Relaxed structures: GeBi2Sb2Te7

One point defect at a time was put into GeBi2Sb2Te7: Te-on-Sb antisite; Te vacancy (next to 6 Bi). The perfect cell has 36 atoms. Its lattice was held, and the atoms relaxed.

A neutral Te-on-Sb antisite in GeBi2Sb2Te7 (P-3m1), 36-atom cell, spin-polarized, relaxed in rev-vdW-DF2 (VASP):
{"group": "P31m", "cell": {"a": 7.527, "c": 23.819}, "sites": [["Bi", "1a", 0, 0, 0.5891], ["Bi", "2b", "1/3", "2/3", 0.5888], ["Bi", "3c", 0, 0.3334, 0.4137], ["Ge", "3c", 0, 0.6657, 0.999], ["Sb", "2b", "1/3", "2/3", 0.8459], ["Sb", "3c", 0, 0.3321, 0.1524], ["Te", "1a", 0, 0, 0.0692], ["Te", "1a", 0, 0, 0.3388], ["Te", "1a", 0, 0, 0.8473], ["Te", "2b", "1/3", "2/3", 0.0681], ["Te", "2b", "1/3", "2/3", 0.3385], ["Te", "3c", 0, 0.3348, 0.6645], ["Te", "3c", 0, 0.3355, 0.9289], ["Te", "3c", 0, 0.6622, 0.7737], ["Te", "3c", 0, 0.667, 0.5015], ["Te", "3c", 0, 0.668, 0.2239]]}

A neutral Te vacancy (next to 6 Bi) in GeBi2Sb2Te7 (P-3m1), 36-atom cell, relaxed in rev-vdW-DF2 (VASP):
{"group": "P-31m", "cell": {"a": 7.527, "c": 23.819}, "sites": [["Bi", "6k", 0, 0.316, 0.5835], ["Ge", "1a", 0, 0, 0], ["Ge", "2c", "1/3", "2/3", 0], ["Sb", "6k", 0, 0.3328, 0.8451], ["Te", "2d", "1/3", "2/3", 0.5], ["Te", "2e", 0, 0, 0.227], ["Te", "4h", "1/3", "2/3", 0.2268], ["Te", "6k", 0, 0.3334, 0.0707], ["Te", "6k", 0, 0.3442, 0.3414]]}
